Relaxed structures: RbKH2

One point defect at a time was put into RbKH2: Rb vacancy; K-on-Rb antisite; H interstitial. The perfect cell has 28 atoms. Its lattice was held, and the atoms relaxed.

A neutral Rb vacancy in RbKH2 (R-3m), 28-atom cell, spin-polarized, relaxed in PBE (GPAW):
{"group": "R-3", "cell": {"a": 10.942, "c": 20.306}, "sites": [["H", "6c", 0, 0, 0.246], ["H", "18f", 0.0456, 0.8095, 0.4201], ["H", "18f", 0.0523, 0.7941, 0.9058], ["K", "3b", 0, 0, 0.5], ["K", "18f", 0.0529, 0.8185, 0.163], ["Rb", "18f", 0.0515, 0.8062, 0.6673]]}

A neutral K-on-Rb antisite in RbKH2 (R-3m), 28-atom cell, relaxed in PBE (GPAW):
{"group": "R-3", "cell": {"a": 10.942, "c": 20.306}, "sites": [["H", "6c", 0, 0, 0.2463], ["H", "18f", 0.0469, 0.8149, 0.9144], ["H", "18f", 0.0491, 0.8097, 0.4213], ["K", "3a", 0, 0, 0], ["K", "3b", 0, 0, 0.5], ["K", "18f", 0.0471, 0.8105, 0.166], ["Rb", "18f", 0.0489, 0.8093, 0.6663]]}

A neutral H interstitial in RbKH2 (R-3m), 28-atom cell, spin-polarized, relaxed in PBE (GPAW):
29
Lattice="-4.1356 4.7753 6.7685 -6.2033 -1.1938 -6.7685 -2.0678 -5.9692 6.7685" pbc="T T T"
H -6.186 -1.134 -1.833
Rb -6.139 -3.45 -0.103
Rb -4.064 0.041 -0.086
Rb -8.231 0.059 -0.037
H -8.217 -2.326 1.748
H -4.025 -2.329 1.71
H -10.276 1.212 1.749
H -6.138 1.193 1.711
H -2.03 1.261 1.711
H -6.132 -5.932 2.905
K -6.094 -1.184 3.313
K -1.988 -1.104 3.313
K -4.111 2.412 3.313
K -8.38 -4.646 3.379
K -3.898 -4.623 3.378
K -10.267 -1.153 3.371
K -8.187 2.229 3.378
H -6.131 -5.929 3.703
H -10.313 -3.545 4.931
H -6.089 -3.503 4.934
H -1.978 -3.499 4.932
H -8.173 0.005 4.932
H -4.065 0.041 4.934
H -6.121 3.567 4.935
Rb -8.117 -2.387 6.665
Rb -4.033 -2.329 6.731
Rb -6.132 1.2 6.731
H -6.106 -1.148 8.516
Rb -6.208 -1.203 13.434
